Computed properties of Ta3SnC4 (Pm)

Ta3SnC4 was derived from Ge3SiC4 (Pm; itself made from C by substitution) by replacing Si by Sn, then replacing Ge by Ta.

How was it computed?
Structure relaxed by r2SCAN in the program VASP. Also run on that structure: the hybrid HSE06 (VASP). Relaxed separately: PBEsol (VASP).

Computing times, on virtual CPUs of a shared Intel Xeon server
Method | k-points | One run
r2SCAN (VASP) | 8×13×5 | not given
r2SCAN (GPAW) | 8×13×5 | 4.4 min on 8 CPUs
PBEsol (VASP) | 8×13×5 | not given
LAK (VASP) | 8×13×5 | not given
TM (VASP) | 8×13×5 | not given
HSE06 (VASP) | 8×14×6 | not given
One run is the wall time to compute the 8-atom cell from scratch, at fixed geometry with those k-points, plus any analysis of its bands, orbitals and charges, which differs between methods. HSE06 (VASP) takes its exact exchange from every second k-point along each axis.

An atom moved by 1.5 Å as the cell relaxed, so its bonds may not be those that it was built with. A machine-learned potential finds that this structure, once disturbed, distorts and gains at least 224 meV per atom. The formation energy's elemental references include diamond-cubic C. HSE06 tends to make a metal's bands too wide and its moments too large, so a GGA is often nearer to measurement. The density of states is a broadened average over interpolated bands, and can be 20% or more from the value at the Fermi level itself.

What does the calculation predict?
Property | Method and value
Formation energy (eV/atom) | r2SCAN gives 0.503, PBEsol gives 0.518
Volume per atom (Å³) | r2SCAN gives 13.87, PBEsol gives 13.48
Density of states at E_F (states/eV per atom) | r2SCAN gives 0.42, HSE06 gives 0.31, PBEsol gives 0.46

It has no band gap in r2SCAN, and the states at the Fermi level are mainly Ta d. It has none in HSE06 either.

What is known of its stability?
At 0 K, the machine-learned potential PET-OMat-S finds a vibration that is very soft or unstable. In r2SCAN it is unstable against its elements.

Where are the atoms?
data_Ta3SnC4
_symmetry_space_group_name_H-M 'Pm'
_symmetry_Int_Tables_number 6
_cell_length_a 4.733
_cell_length_b 2.87
_cell_length_c 8.28
_cell_angle_alpha 90
_cell_angle_beta 99.48
_cell_angle_gamma 90
loop_
_atom_site_label
_atom_site_fract_x
_atom_site_fract_y
_atom_site_fract_z
C1 0.4447 0.5 0.6384
C2 0.363 0 0.7113
C3 0.7104 0.5 0.5653
C4 0.7076 0.5 0.3924
Sn1 0.9082 0 0.0431
Ta1 0.3645 0.5 0.916
Ta2 0.0349 0 0.5008
Ta3 0.4667 0 0.2328